Relaxed structures: NiSi2

In NiSi2, a fraction x of the Ni atoms was replaced by Pd. Every composition used one cell of 12 atoms with 4 of these sites, and the atoms and the lattice relaxed.

Ni3PdSi8 (Pm-3m), relaxed in PBEsol (VASP):
{"group": "Pm-3m", "cell": {"a": 5.492}, "sites": [["Ni", "3c", 0, 0.5, 0.5], ["Pd", "1a", 0, 0, 0], ["Si", "8g", 0.2582, 0.2582, 0.2582]]}

Ni3PdSi8 (Pm-3m), relaxed in LDA (Quantum ESPRESSO):
{"group": "Pm-3m", "cell": {"a": 5.452}, "sites": [["Ni", "3c", 0, 0.5, 0.5], ["Pd", "1a", 0, 0, 0], ["Si", "8g", 0.2582, 0.2582, 0.2582]]}

Ni3PdSi8 (Pm-3m), relaxed in OFR2 (VASP):
{"group": "Pm-3m", "cell": {"a": 5.489}, "sites": [["Ni", "3c", 0, 0.5, 0.5], ["Pd", "1a", 0, 0, 0], ["Si", "8g", 0.2583, 0.2583, 0.2583]]}

NiPdSi4 (P4/mmm), relaxed in r2SCAN (VASP):
{"group": "P4/mmm", "cell": {"a": 3.833, "c": 5.906}, "sites": [["Ni", "1d", 0.5, 0.5, 0.5], ["Pd", "1a", 0, 0, 0], ["Si", "4i", 0, 0.5, 0.269]]}

NiPdSi4 (P4/mmm), relaxed in PBEsol (VASP):
{"group": "P4/mmm", "cell": {"a": 3.873, "c": 5.784}, "sites": [["Ni", "1d", 0.5, 0.5, 0.5], ["Pd", "1a", 0, 0, 0], ["Si", "4i", 0, 0.5, 0.2678]]}

NiPdSi4 (P4/mmm), relaxed in LDA (Quantum ESPRESSO):
{"group": "P4/mmm", "cell": {"a": 3.849, "c": 5.739}, "sites": [["Ni", "1d", 0.5, 0.5, 0.5], ["Pd", "1a", 0, 0, 0], ["Si", "4i", 0, 0.5, 0.2679]]}

NiPdSi4 (P4/mmm), relaxed in OFR2 (VASP):
{"group": "P4/mmm", "cell": {"a": 3.857, "c": 5.831}, "sites": [["Ni", "1d", 0.5, 0.5, 0.5], ["Pd", "1a", 0, 0, 0], ["Si", "4i", 0, 0.5, 0.2684]]}

NiPd3Si8 (Pm-3m), relaxed in PBEsol (VASP):
{"group": "Pm-3m", "cell": {"a": 5.667}, "sites": [["Ni", "1b", 0.5, 0.5, 0.5], ["Pd", "3d", 0, 0, 0.5], ["Si", "8g", 0.2591, 0.2591, 0.2591]]}

NiPd3Si8 (Pm-3m), relaxed in LDA (Quantum ESPRESSO):
{"group": "Pm-3m", "cell": {"a": 5.631}, "sites": [["Ni", "1b", 0.5, 0.5, 0.5], ["Pd", "3d", 0, 0, 0.5], ["Si", "8g", 0.2591, 0.2591, 0.2591]]}

NiPd3Si8 (Pm-3m), relaxed in OFR2 (VASP):
{"group": "Pm-3m", "cell": {"a": 5.671}, "sites": [["Ni", "1b", 0.5, 0.5, 0.5], ["Pd", "3d", 0, 0, 0.5], ["Si", "8g", 0.2594, 0.2594, 0.2594]]}
